Relaxed structures: Si3GeO8

In Si3GeO8, one Si atom in 6 (site 1 of 3) was replaced by Al or Ga. All runs used one cell of 24 atoms, in which the atoms and the lattice relaxed.

Si3GeO8 (P1), relaxed in PBE (VASP):
24
Lattice="3.0716 -3.4981 -6.1871 -3.3782 3.3884 -6.1259 3.5613 7.11 0.0379" pbc="T T T"
Si 2.272 6.475 -10.706
O 3.57 5.977 -9.855
Ge -1.258 2.158 -9.267
O 2.507 3.012 -8.298
O 0.313 4.528 -8.295
O 5.319 4.64 -8.307
O 0.096 1.854 -8.172
Si 1.006 3.151 -7.708
O 1.099 3.258 -6.097
O 6.104 3.369 -6.109
O -0.571 1.888 -4.573
O 4.434 1.999 -4.584
Si 0.644 2.975 -4.568
O 2.672 -0.02 -4.326
O 1.227 6.978 -4.277
O 0.065 4.342 -3.878
O 5.071 4.454 -3.89
Si 3.186 1.426 -3.708
O 1.943 2.477 -3.717
Si 1.742 8.424 -3.659
Ge 0.676 5.768 -3.092
O 0.88 -0.488 -2.161
O 2.029 5.464 -1.996
Si 2.94 6.761 -1.532

Al substituting for Si (site 1 of 3) in Si3GeO8 (P1), 1 in 6, spin-polarized, relaxed in PBE (VASP):
24
Lattice="3.1165 -3.5306 -6.2506 -3.4178 3.4449 -6.1985 3.5518 7.1504 0.022" pbc="T T T"
Si 2.357 6.548 -10.91
O 3.58 5.985 -9.986
Ge -1.25 2.24 -9.466
O 0.436 4.642 -8.546
O 5.334 4.629 -8.386
O 0.071 1.992 -8.316
O 2.541 3.049 -8.132
Si 0.969 3.278 -7.792
O 6.306 3.369 -6.227
O 0.85 3.488 -6.204
O 4.539 2.03 -4.769
O -0.646 1.717 -4.607
Al 0.543 3.005 -4.559
O 2.763 -0.007 -4.443
O 1.034 6.952 -4.183
O 5.207 4.488 -4.046
Si 3.296 1.458 -3.875
O 2.081 2.515 -3.888
Si 1.656 8.397 -3.676
O -0.113 4.327 -3.626
Ge 0.566 5.741 -2.952
O 0.85 -0.503 -2.35
O 2.005 5.499 -1.935
Si 2.964 6.788 -1.584

Ga substituting for Si (site 1 of 3) in Si3GeO8 (P1), 1 in 6, spin-polarized, relaxed in PBE (VASP):
24
Lattice="3.19 -3.5118 -6.2525 -3.4071 3.4651 -6.1762 3.5211 7.0902 -0.0231" pbc="T T T"
Si 2.412 6.54 -10.959
O 3.638 5.932 -10.07
Ge -1.194 2.282 -9.423
O 0.588 4.689 -8.575
O 0.118 2.064 -8.258
O 2.62 3.033 -8.069
Si 1.05 3.332 -7.763
O 6.334 3.383 -6.295
O 0.936 3.651 -6.188
O 4.571 2.011 -4.85
O -0.695 1.579 -4.756
Ga 0.518 2.938 -4.543
O 2.782 0.014 -4.433
O 0.917 6.851 -4.205
O 5.264 4.436 -4.067
Si 3.354 1.473 -3.899
O 2.171 2.566 -3.821
Si 1.61 8.291 -3.775
O -0.261 4.246 -3.511
Ge 0.511 5.667 -2.926
O 0.876 -0.506 -2.343
O 2.212 8.098 -2.245
O 1.997 5.44 -1.981
Si 2.948 6.743 -1.65
